Relaxed structures: ZnSe

Films of ZnSe with (11-20) faces were cut to different thicknesses. Each has the bulk's composition, and bare surfaces. The in-plane lattice was held at the bulk's, and all atoms relaxed.

The (11-20) surface of ZnSe (P63mc), 7.9 Å film, relaxed in PBEsol (GPAW):
16
Lattice="6.5302 0 0 0 6.8832 0 0 0 18.9609" pbc="T T F"
Se 4.113 1.237 6.327
Se 0.848 5.646 6.327
Zn 6.33 0.772 7.009
Zn 3.065 6.111 7.009
Zn 3.36 2.256 8.378
Zn 0.095 4.627 8.378
Se 0.89 2.296 8.519
Se 4.155 4.587 8.519
Se 4.155 1.146 10.442
Se 0.89 5.737 10.442
Zn 0.095 1.186 10.582
Zn 3.36 5.697 10.582
Zn 3.065 2.67 11.952
Zn 6.33 4.213 11.952
Se 0.848 2.204 12.634
Se 4.113 4.679 12.634
